Relaxed structures: TaN

One point defect at a time was put into TaN: N vacancy; Ta vacancy; H interstitial. The perfect cell has 36 atoms. Its lattice was held, and the atoms relaxed.

TaN (P-3m1), relaxed in PBEsol (VASP):
{"group": "P-3m1", "cell": {"a": 2.892, "c": 5.866}, "sites": [["N", "2d", "1/3", "2/3", 0.7499], ["Ta", "1a", 0, 0, 0], ["Ta", "1b", 0, 0, 0.5]]}

A neutral N vacancy in TaN (P-3m1), 36-atom cell, relaxed in PBEsol (VASP):
{"group": "R3m", "cell": {"a": 8.677, "c": 17.597}, "sites": [["N", "3a", 0, 0, 0.4722], ["N", "3a", 0, 0, 0.8053], ["N", "9b", 0.2216, 0.4433, 0.6386], ["N", "9b", 0.2217, 0.4434, 0.9727], ["N", "9b", 0.2221, 0.4441, 0.3054], ["N", "18c", 0.0017, 0.3312, 0.1389], ["Ta", "9b", 0.1081, 0.554, 0.8903], ["Ta", "9b", 0.1084, 0.5542, 0.7209], ["Ta", "9b", 0.1101, 0.5551, 0.3889], ["Ta", "9b", 0.1109, 0.2217, 0.3894], ["Ta", "9b", 0.111, 0.222, 0.8885], ["Ta", "9b", 0.111, 0.2221, 0.5553]]}

A neutral Ta vacancy in TaN (P-3m1), 36-atom cell, relaxed in PBEsol (VASP):
{"group": "R-3m", "cell": {"a": 8.677, "c": 17.597}, "sites": [["N", "18h", 0.1028, 0.5514, 0.7503], ["N", "18h", 0.1108, 0.2216, 0.7512], ["N", "18h", 0.111, 0.2221, 0.4164], ["Ta", "3b", 0, 0, 0.5], ["Ta", "6c", 0, 0, 0.159], ["Ta", "6c", 0, 0, 0.3314], ["Ta", "18f", 0, 0.3315, 0], ["Ta", "18g", 0, 0.3312, 0.5]]}

A neutral H interstitial in TaN (P-3m1), 36-atom cell, relaxed in PBEsol (VASP):
{"group": "R3m", "cell": {"a": 8.677, "c": 17.597}, "sites": [["H", "3a", 0, 0, 0.9811], ["N", "3a", 0, 0, 0.1943], ["N", "3a", 0, 0, 0.5289], ["N", "3a", 0, 0, 0.8574], ["N", "9b", 0.1041, 0.5521, 0.6974], ["N", "9b", 0.1107, 0.2214, 0.3611], ["N", "9b", 0.1111, 0.2221, 0.6944], ["N", "18c", 0.0004, 0.3328, 0.5277], ["Ta", "9b", 0.2204, 0.1102, 0.445], ["Ta", "9b", 0.2209, 0.4417, 0.6103], ["Ta", "9b", 0.2216, 0.4432, 0.7779], ["Ta", "9b", 0.2219, 0.4438, 0.2779], ["Ta", "9b", 0.2219, 0.4439, 0.4438], ["Ta", "9b", 0.2221, 0.4441, 0.9449]]}
